Monoclinic La2ZnSi from first principles

The starting structure is a calculated one from the Alexandria database (agm003628988).

How was it computed?
The geometry is from r2SCAN (our DFT code, 500 eV cutoff) under symmetry constraints. Single-point runs followed with the hybrid HSE06 (our DFT code). Values from PBEsol (our DFT code) and the machine-learned potential MACE-MPA-0 follow a separate relaxation.

Computing times, on virtual CPUs of a shared AMD EPYC server
Method | k-points | One run
r2SCAN (our DFT code) | 7×9×5 | 2.1 min on 1 CPU
r2SCAN (VASP) | 7×9×5 | not given
PBEsol (our DFT code) | 7×9×5 | 68 s on 1 CPU
r2SCAN+SOC (our DFT code) | 7×9×5 | 2.2 min on 2 CPUs
OFR2 (VASP) | 7×9×5 | not given
HSE06 (our DFT code) | 7×9×5 | 75 s on 8 CPUs
MACE-MPA-0 | n/a | under 1 s on 1 CPU
One run is the wall time to compute the 8-atom cell from scratch, at fixed geometry with those k-points, plus any analysis of its bands, orbitals and charges, which differs between methods.

HSE06 tends to make a metal's bands too wide and its moments too large, so a GGA is often nearer to measurement. The density of states is a broadened average over interpolated bands, and can be 20% or more from the value at the Fermi level itself.

Where are the atoms?
{"space_group": "P21/m (No. 11)", "abc_angstrom": [6.13, 4.173, 8.855], "angles": [90, 108.84, 90], "sites": [["Si", "2e", 0.3585, 0.25, 0.7088], ["Zn", "2e", 0.8298, 0.25, 0.2247], ["La", "2e", 0.2081, 0.75, 0.4209], ["La", "2e", 0.2868, 0.25, 0.0611]]}

What is known of its stability?
At 0 K, PBEsol finds no imaginary vibration at the zone centre.

What does the calculation predict?
Formation energy (eV/atom): r2SCAN gives −0.579, PBEsol gives −0.515, MACE-MPA-0 gives −0.523
Volume per atom (Å³): r2SCAN gives 26.79, PBEsol gives 25.37, MACE-MPA-0 gives 26.58
Bulk modulus (GPa): PBEsol gives 53, MACE-MPA-0 gives 44
Density of states at E_F (states/eV per atom): r2SCAN gives 0.74, HSE06 gives 0.59, PBEsol gives 0.91
Shear modulus (GPa): PBEsol gives 16, MACE-MPA-0 gives 20
Debye temperature from elasticity (K): PBEsol gives 184, MACE-MPA-0 gives 206
Highest phonon at Γ (cm⁻¹): PBEsol gives 283, MACE-MPA-0 gives 218

It has no band gap in r2SCAN, and the states at the Fermi level are mainly La d. It has none in HSE06 either.